Relaxed structures: NbTiN2

Films of NbTiN2 with (11-20) faces were cut to different thicknesses. Each has the bulk's composition, and bare surfaces. The in-plane lattice was held at the bulk's, and all atoms relaxed.

NbTiN2 (P3m1), relaxed in PBE (VASP):
{"group": "P3m1", "cell": {"a": 3.205, "c": 5.71}, "sites": [["N", "1b", "1/3", "2/3", 0.9963], ["N", "1c", "2/3", "1/3", 0.531], ["Nb", "1b", "1/3", "2/3", 0.3509], ["Ti", "1c", "2/3", "1/3", 0.8718]]}

The (11-20) surface of NbTiN2 (P3m1), 4.8 Å film, relaxed in PBE (VASP):
12
Lattice="5.7099 0 0 0 5.551 0 0 0 16.2084" pbc="T T F"
N 2.656 4.718 6.366
N 0.032 0.883 6.509
Nb 3.774 0.762 6.723
Ti 0.785 4.697 6.748
Ti 0.774 1.767 8.104
N 2.742 1.956 8.104
N 5.562 3.498 8.104
Nb 3.551 3.965 8.104
Nb 3.774 0.762 9.485
Ti 0.785 4.697 9.461
N 0.032 0.883 9.7
N 2.656 4.718 9.842

The (11-20) surface of NbTiN2 (P3m1), 6.4 Å film, relaxed in PBE (VASP):
16
Lattice="5.7099 0 0 0 5.551 0 0 0 17.8126" pbc="T T F"
N 5.685 0.836 6.473
N 2.781 4.677 6.507
Ti 0.876 4.735 6.656
Nb 3.737 0.805 6.798
N 2.591 1.971 8
N 5.69 3.634 7.968
Ti 0.642 1.782 8.109
Nb 3.694 3.764 8.201
Nb 3.694 0.989 9.612
Ti 0.642 4.557 9.703
N 5.69 0.858 9.845
N 2.591 4.747 9.812
Nb 3.737 3.581 11.015
Ti 0.876 1.959 11.156
N 2.781 1.901 11.305
N 5.685 3.612 11.34

The (11-20) surface of NbTiN2 (P3m1), 8.0 Å film, relaxed in PBE (VASP):
20
Lattice="5.7099 0 0 0 5.551 0 0 0 19.4168" pbc="T T F"
N 5.68 0.829 6.404
N 2.809 4.658 6.542
Ti 0.881 4.731 6.632
Nb 3.735 0.794 6.808
Ti 0.667 1.778 8.013
N 2.623 1.95 8.007
N 5.704 3.642 7.962
Nb 3.682 3.755 8.243
N 0.114 0.964 9.708
Nb 3.746 0.962 9.708
Ti 0.544 4.625 9.708
N 2.559 4.686 9.708
Nb 3.682 3.755 11.173
Ti 0.667 1.778 11.404
N 2.623 1.95 11.41
N 5.704 3.642 11.455
Nb 3.735 0.794 12.609
Ti 0.881 4.731 12.785
N 2.809 4.658 12.874
N 5.68 0.829 13.013

The (11-20) surface of NbTiN2 (P3m1), 9.6 Å film, relaxed in PBE (VASP):
24
Lattice="5.7099 0 0 0 5.551 0 0 0 21.021" pbc="T T F"
N 5.671 0.83 6.428
N 2.799 4.657 6.549
Ti 0.882 4.73 6.631
Nb 3.725 0.791 6.827
N 5.682 3.634 7.945
Ti 0.665 1.779 8.026
N 2.624 1.952 8.028
Nb 3.665 3.748 8.258
Ti 0.649 4.621 9.635
N 0.099 0.937 9.722
Nb 3.763 0.952 9.74
N 2.608 4.675 9.743
N 2.608 1.9 11.278
N 0.099 3.712 11.299
Nb 3.763 3.727 11.281
Ti 0.649 1.846 11.386
Nb 3.665 0.972 12.763
Ti 0.665 4.555 12.995
N 2.624 4.728 12.993
N 5.682 0.858 13.076
Nb 3.725 3.566 14.194
Ti 0.882 1.955 14.39
N 2.799 1.882 14.472
N 5.671 3.606 14.593
